Relaxed structures: Hf2PtS5Se

In Hf2PtS5Se, one Se atom in 4 was replaced by As or Te. All runs used one cell of 36 atoms, in which the atoms and the lattice relaxed.

Hf2PtS5Se (P3m1), relaxed in r2SCAN+D3(BJ) (VASP):
{"group": "P3m1", "cell": {"a": 3.61, "c": 17.068}, "sites": [["Hf", "1b", "1/3", "2/3", 0.001], ["Hf", "1b", "1/3", "2/3", 0.6587], ["Pt", "1b", "1/3", "2/3", 0.3361], ["S", "1a", 0, 0, 0.2662], ["S", "1a", 0, 0, 0.5745], ["S", "1a", 0, 0, 0.9181], ["S", "1c", "2/3", "1/3", 0.4059], ["S", "1c", "2/3", "1/3", 0.7429], ["Se", "1c", "2/3", "1/3", 0.0965]]}

Hf2PtS5Se (P3m1), relaxed in rev-vdW-DF2 (VASP):
{"group": "P3m1", "cell": {"a": 3.616, "c": 16.898}, "sites": [["Hf", "1a", 0, 0, 0.0013], ["Hf", "1a", 0, 0, 0.6584], ["Pt", "1a", 0, 0, 0.3358], ["S", "1b", "1/3", "2/3", 0.4072], ["S", "1b", "1/3", "2/3", 0.7444], ["S", "1c", "2/3", "1/3", 0.2645], ["S", "1c", "2/3", "1/3", 0.5724], ["S", "1c", "2/3", "1/3", 0.9168], ["Se", "1b", "1/3", "2/3", 0.0993]]}

As substituting for Se in Hf2PtS5Se (P3m1), 1 in 4, spin-polarized, relaxed in r2SCAN+D3(BJ) (VASP):
{"group": "P3m1", "cell": {"a": 7.208, "c": 16.921}, "sites": [["As", "1a", 0, 0, 0.1043], ["Hf", "1b", "1/3", "2/3", 0.0032], ["Hf", "1b", "1/3", "2/3", 0.6588], ["Hf", "3d", 0.3308, 0.1654, 0.0036], ["Hf", "3d", 0.3334, 0.1667, 0.6588], ["Pt", "1b", "1/3", "2/3", 0.3329], ["Pt", "3d", 0.3332, 0.1666, 0.3329], ["S", "1a", 0, 0, 0.4038], ["S", "1a", 0, 0, 0.7438], ["S", "1c", "2/3", "1/3", 0.2627], ["S", "1c", "2/3", "1/3", 0.5736], ["S", "1c", "2/3", "1/3", 0.9206], ["S", "3d", 0.1662, 0.3323, 0.2624], ["S", "3d", 0.1667, 0.3334, 0.5736], ["S", "3d", 0.1672, 0.3345, 0.9195], ["S", "3d", 0.5, 0, 0.7438], ["S", "3d", 0.5001, 0.0002, 0.4037], ["Se", "3d", 0.0012, 0.5006, 0.1005]]}

As substituting for Se in Hf2PtS5Se (P3m1), 1 in 4, spin-polarized, relaxed in rev-vdW-DF2 (VASP):
{"group": "P3m1", "cell": {"a": 7.226, "c": 16.663}, "sites": [["As", "1a", 0, 0, 0.1086], ["Hf", "1b", "1/3", "2/3", 0.0043], ["Hf", "1b", "1/3", "2/3", 0.6586], ["Hf", "3d", 0.3308, 0.1654, 0.0052], ["Hf", "3d", 0.3334, 0.1667, 0.6586], ["Pt", "1b", "1/3", "2/3", 0.331], ["Pt", "3d", 0.3332, 0.1666, 0.3314], ["S", "1a", 0, 0, 0.4043], ["S", "1a", 0, 0, 0.7457], ["S", "1c", "2/3", "1/3", 0.2596], ["S", "1c", "2/3", "1/3", 0.5712], ["S", "1c", "2/3", "1/3", 0.9205], ["S", "3d", 0, 0.5, 0.404], ["S", "3d", 0.1656, 0.3312, 0.2589], ["S", "3d", 0.1667, 0.3334, 0.5712], ["S", "3d", 0.1671, 0.3342, 0.9191], ["S", "3d", 0.5, 0.0001, 0.7458], ["Se", "3d", 0.0014, 0.5007, 0.1046]]}

Te substituting for Se in Hf2PtS5Se (P3m1), 1 in 4, relaxed in r2SCAN+D3(BJ) (VASP):
{"group": "P3m1", "cell": {"a": 7.237, "c": 17.163}, "sites": [["Hf", "1b", "1/3", "2/3", 0.6583], ["Hf", "1b", "1/3", "2/3", 0.9981], ["Hf", "3d", 0.3333, 0.1667, 0.6584], ["Hf", "3d", 0.3365, 0.1683, 0.9976], ["Pt", "1b", "1/3", "2/3", 0.3394], ["Pt", "3d", 0.3336, 0.1668, 0.3376], ["S", "1a", 0, 0, 0.4068], ["S", "1a", 0, 0, 0.7419], ["S", "1c", "2/3", "1/3", 0.2681], ["S", "1c", "2/3", "1/3", 0.5749], ["S", "1c", "2/3", "1/3", 0.9153], ["S", "3d", 0.0001, 0.5001, 0.7419], ["S", "3d", 0.1658, 0.3317, 0.9163], ["S", "3d", 0.1667, 0.3333, 0.5747], ["S", "3d", 0.1681, 0.3362, 0.2691], ["S", "3d", 0.501, 0.002, 0.4075], ["Se", "3d", 0.001, 0.5005, 0.0928], ["Te", "1a", 0, 0, 0.1095]]}

Te substituting for Se in Hf2PtS5Se (P3m1), 1 in 4, relaxed in rev-vdW-DF2 (VASP):
{"group": "P3m1", "cell": {"a": 7.246, "c": 16.994}, "sites": [["Hf", "1b", "1/3", "2/3", 0.6579], ["Hf", "1b", "1/3", "2/3", 0.9984], ["Hf", "3d", 0.3333, 0.1667, 0.6581], ["Hf", "3d", 0.3368, 0.1684, 0.9982], ["Pt", "1b", "1/3", "2/3", 0.3391], ["Pt", "3d", 0.3336, 0.1668, 0.3371], ["S", "1a", 0, 0, 0.4078], ["S", "1a", 0, 0, 0.7433], ["S", "1c", "2/3", "1/3", 0.2661], ["S", "1c", "2/3", "1/3", 0.5729], ["S", "1c", "2/3", "1/3", 0.9144], ["S", "3d", 0.0002, 0.5001, 0.7433], ["S", "3d", 0.1656, 0.3312, 0.9152], ["S", "3d", 0.1666, 0.3333, 0.5726], ["S", "3d", 0.1682, 0.3364, 0.2672], ["S", "3d", 0.5012, 0.0023, 0.4086], ["Se", "3d", 0.0016, 0.5008, 0.0958], ["Te", "1a", 0, 0, 0.1126]]}
